Relaxed structures: ScGaAl2N4

One point defect at a time was put into ScGaAl2N4: N vacancy (next to 3 Al and 1 Ga); N vacancy (next to 1 Al, 1 Ga and 2 Sc). The perfect cell has 32 atoms. Its lattice was held, and the atoms relaxed.

A neutral N vacancy (next to 3 Al and 1 Ga) in ScGaAl2N4 (Pm), 32-atom cell, spin-polarized, relaxed in PBEsol (VASP):
31
Lattice="-5.1329 0 -5.5916 5.1508 0 -5.6083 5.1418 -6.4391 -0.0084" pbc="T T T"
Sc 2.537 -3.25 -9.402
N 0.552 -0.006 -9.37
Al 5.133 -4.829 -8.508
N 3.273 -4.829 -8.375
Al -0.017 -1.556 -8.376
N 3.25 -1.677 -8.331
Ga 2.605 -4.829 -6.582
N 0.633 -4.829 -6.535
Ga -2.534 -1.591 -6.54
N 0.634 -1.585 -6.541
Ga 2.608 -1.628 -6.549
Ga 7.612 -4.829 -6.372
N 3.272 -6.406 -5.701
N 3.272 -3.252 -5.701
N -1.819 -3.154 -5.678
N 3.323 -0.065 -5.686
Al 0.05 -3.21 -5.639
Al 5.141 -3.178 -5.603
Al -0.001 -0.041 -5.595
Sc 7.67 -6.409 -3.81
N 0.543 -3.213 -3.77
Sc 2.671 -3.217 -3.706
N 5.516 -3.21 -3.72
Sc -2.471 -0.002 -3.698
N 0.374 -0.01 -3.711
Al -0.026 -1.663 -2.776
Al 5.07 -4.829 -2.734
N 3.241 -1.543 -2.731
N 3.177 -4.829 -2.589
N 0.626 -1.635 -0.941
Al 0.041 -0.01 -0.039

A neutral N vacancy (next to 1 Al, 1 Ga and 2 Sc) in ScGaAl2N4 (Pm), 32-atom cell, spin-polarized, relaxed in PBEsol (VASP):
31
Lattice="-5.1329 0 -5.5916 5.1508 0 -5.6083 5.1418 -6.4391 -0.0084" pbc="T T T"
N 5.659 -6.43 -9.354
Sc 2.621 -3.212 -9.376
Al 5.155 -4.829 -8.368
Al 0.012 -1.585 -8.371
N 3.254 -4.829 -8.329
N 3.265 -1.596 -8.324
Ga 7.713 -4.829 -6.735
N 0.602 -4.829 -6.549
Ga 2.582 -4.829 -6.532
N 5.678 -4.829 -6.5
Ga -2.58 -1.616 -6.516
N 0.589 -1.596 -6.524
Ga 2.562 -1.604 -6.524
N 8.4 -6.406 -5.746
N -1.884 -3.252 -5.73
Al 5.115 -6.434 -5.62
Al 0.016 -3.224 -5.63
N 3.211 -3.212 -5.642
Al 5.115 -3.225 -5.62
N -1.931 -0.007 -5.634
Sc 2.612 -0.008 -3.776
N 0.508 -3.229 -3.746
N 5.613 -3.203 -3.736
N 0.471 -0.017 -3.727
Sc 2.671 -6.351 -3.645
Sc 2.671 -3.307 -3.645
Al 5.183 -4.829 -2.804
Al 0.003 -1.635 -2.771
N 3.256 -1.624 -2.724
N 0.58 -1.623 -0.924
Al 5.148 -6.435 -0.039
